Relaxed structures: KFeSe2

In KFeSe2, every Fe atom was replaced by Al or Co. Each began in the structure of KFeSe2, and the atoms and the lattice relaxed within its symmetry.

KFeSe2 (C2/c), spin-polarized, relaxed in PBEsol (VASP):
{"group": "C2/c", "cell": {"a": 7.116, "b": 11.519, "c": 5.421, "beta": 112.69}, "sites": [["Fe", "4e", 0, 0.0013, 0.75], ["K", "4e", 0, 0.3624, 0.25], ["Se", "8f", 0.2018, 0.115, 0.1036]]}

KAlSe2 (C2/c), relaxed in PBEsol (VASP):
{"group": "C2/c", "cell": {"a": 8.04, "b": 11.004, "c": 6.07, "beta": 119.25}, "sites": [["Al", "4e", 0, 0.0059, 0.75], ["K", "4e", 0, 0.3671, 0.25], ["Se", "8f", 0.1935, 0.1156, 0.1338]]}

KAlSe2 (C2/c), held on the lattice of KFeSe2, relaxed in PBEsol (VASP):
{"group": "C2/c", "cell": {"a": 7.115, "b": 11.518, "c": 5.423, "beta": 112.7}, "sites": [["Al", "4e", 0, 0.0065, 0.75], ["K", "4e", 0, 0.3637, 0.25], ["Se", "8f", 0.2091, 0.1189, 0.1169]]}
